Relaxed structures: Ta2MnPd9

The Mn and Ta atoms of Ta2MnPd9 were arranged in different patterns on the sites that they share. All patterns used one cell of 24 atoms with 6 of these sites, and the atoms and the lattice relaxed.

Ta2MnPd9 (P4/mmm), spin-polarized, relaxed in PBEsol:
{"group": "P4/mmm", "cell": {"a": 3.899, "c": 11.692}, "sites": [["Mn", "1a", 0, 0, 0], ["Pd", "1c", 0.5, 0.5, 0], ["Pd", "2e", 0, 0.5, 0.5], ["Pd", "2h", 0.5, 0.5, 0.3363], ["Pd", "4i", 0, 0.5, 0.1697], ["Ta", "2g", 0, 0, 0.3255]]}

Ta2MnPd9 (I4/mmm), I4/mmm order with 67% unlike pairs, spin-polarized, not the ground state, relaxed in r2SCAN:
{"group": "I4/mmm", "cell": {"a": 5.548, "c": 23.538}, "sites": [["Mn", "4e", 0, 0, 0.3317], ["Pd", "4c", 0, 0.5, 0], ["Pd", "8f", 0.25, 0.25, 0.25], ["Pd", "8g", 0, 0.5, 0.166], ["Pd", "16m", 0.2484, 0.2484, 0.0822], ["Ta", "2a", 0, 0, 0], ["Ta", "2b", 0, 0, 0.5], ["Ta", "4e", 0, 0, 0.1688]]}

Ta2MnPd9 (I4/mmm), I4/mmm order with 56% unlike pairs, spin-polarized, relaxed in PBEsol:
{"group": "I4/mmm", "cell": {"a": 5.51, "c": 23.371}, "sites": [["Mn", "4e", 0, 0, 0.0829], ["Pd", "4d", 0, 0.5, 0.25], ["Pd", "8g", 0, 0.5, 0.0841], ["Pd", "8h", 0.2477, 0.2477, 0.5], ["Pd", "16m", 0.2488, 0.2488, 0.3325], ["Ta", "4e", 0, 0, 0.2521], ["Ta", "4e", 0, 0, 0.4203]]}

Ta2MnPd9 (I4/mmm), I4/mmm order with 56% unlike pairs, spin-polarized, relaxed in r2SCAN:
{"group": "I4/mmm", "cell": {"a": 5.549, "c": 23.544}, "sites": [["Mn", "4e", 0, 0, 0.0831], ["Pd", "4d", 0, 0.5, 0.25], ["Pd", "8g", 0, 0.5, 0.0843], ["Pd", "8h", 0.2469, 0.2469, 0.5], ["Pd", "16m", 0.2483, 0.2483, 0.3321], ["Ta", "4e", 0, 0, 0.2522], ["Ta", "4e", 0, 0, 0.4206]]}
